Crystal record: La2Au2CuPt3 (Cm)

La2Au2CuPt3 was modelled from LaAuCu2 (Amm2) by relaxing it anew from a structure of space group Cmcm, then replacing 75% of the Cu by Pt in an ordered pattern.

We optimised the atoms and lattice with plane-wave r2SCAN in VASP, keeping the symmetry. For comparison we relaxed it with PBEsol (GPAW) and the machine-learned potential PET-MAD-S 1.6.

Computing times, on virtual CPUs of a shared Intel Xeon server
Method | k-points | One run
r2SCAN (VASP) | 9×9×6 | not given
PBEsol (GPAW) | 9×9×6 | 7.7 min on 8 CPUs
PET-MAD-S 1.6 | n/a | under 1 s on 1 CPU
One run is the wall time to compute the 8-atom cell from scratch, at fixed geometry with those k-points, plus any analysis of its bands, orbitals and charges, which differs between methods.

The density of states is a broadened average over interpolated bands, and can be 20% or more from the value at the Fermi level itself.

Formation energy (eV/atom): r2SCAN gives −0.780, PBEsol gives −0.649, PET-MAD-S 1.6 gives −0.749
Volume per atom (Å³): r2SCAN gives 20.50, PBEsol gives 19.92, PET-MAD-S 1.6 gives 20.47
Bulk modulus (GPa): PET-MAD-S 1.6 gives 106
Density of states within 0.4 eV of E_F (states/eV per atom): r2SCAN gives 0.37, PBEsol gives 0.43

It has no band gap in r2SCAN. r2SCAN in the program GPAW has no result, as it didn't converge within the allowed steps.

At 0 K, PET-MAD-S 1.6 finds no imaginary vibration in a supercell of 64 atoms. Its r2SCAN energy of mixing from LaAuCu2 and LaAuPt2 in the Cmcm structure is −66 meV/atom.

The crystal is monoclinic (Cm). Its primitive cell in extended XYZ format, in Å:
8
Lattice="2.1739 -5.417 0.0299 2.1739 5.417 -0.0299 0 -0.0391 6.9631" pbc="T T T"
Pt 2.174 -1.317 0.398
Pt 2.174 1.168 6.526
Pt 2.174 -1.033 3.113
Cu 2.174 1.338 3.945
La 2.174 -4.607 1.718
La 2.174 4.459 5.201
Au 2.174 3.033 1.833
Au 2.174 -3.197 5.12